LuTaSe4 (P2/c)

This crystal was derived from LuTaO4 (P2/c) by replacing O by Se.

How was it computed?
Our DFT code relaxed the cell in HSE06, with our DFT code's soft PAW datasets, plane waves to 420 eV, Gaussian smearing of 0.02 eV. A copy was also relaxed with r2SCAN (our DFT code) and the machine-learned potential MACE-MPA-0.

Computing times, on virtual CPUs of a shared AMD EPYC server
Method | k-points | One run
HSE06 (our DFT code) | 4×4×4 | 69 s on 6 CPUs
r2SCAN (our DFT code) | 4×4×4 | 1.8 min on 1 CPU
r2SCAN+D3(BJ) (our DFT code) | 4×4×4 | 66 s on 1 CPU
HSE03 (our DFT code) | 3×3×3 | 62 s on 2 CPUs
MACE-MPA-0 | n/a | under 1 s on 1 CPU
One run is the wall time to compute the 12-atom cell from scratch, at fixed geometry with those k-points, plus any analysis of its bands, orbitals and charges, which differs between methods. Semilocal runs correct the energies, forces and stresses of HSE03 (our DFT code) for a coarse k-mesh, and a single run's time leaves them out.

Where are the atoms?
Monoclinic, P2/c (No. 13), with a = 6.472 Å, b = 6.941 Å, c = 6.725 Å, β = 103.4°
Se 4g (0.233, 0.080, 0.120), 4g (0.740, 0.431, 0.007)
Lu 2e (0, 0.246, 3/4)
Ta 2f (1/2, 0.324, 1/4)

Lu has 8 Se at 2.84 to 3.04 Å; Ta has 6 Se at 2.43 to 2.66 Å.

What does the calculation predict?
Property | Method and value
Band gap (eV) | HSE06 gives 1.15, r2SCAN gives 0.77
Formation energy (eV/atom) | HSE06 gives −1.203, r2SCAN gives −1.227, MACE-MPA-0 gives −1.021
Volume per atom (Å³) | HSE06 gives 24.49, r2SCAN gives 24.47, MACE-MPA-0 gives 24.37
Bulk modulus (GPa) | MACE-MPA-0 gives 53
Harmonic-mean electron mass (m_e) | r2SCAN gives 1.221
Harmonic-mean hole mass (m_e) | r2SCAN gives 0.34

PBEsol in our DFT code disagrees on the band gap, giving 0.40 eV. Local-orbital PBEsol in the program SIESTA disagrees on the band gap, giving 0.47 eV.

What is known of its stability?
At 0 K, HSE06 finds no imaginary vibration at the zone centre.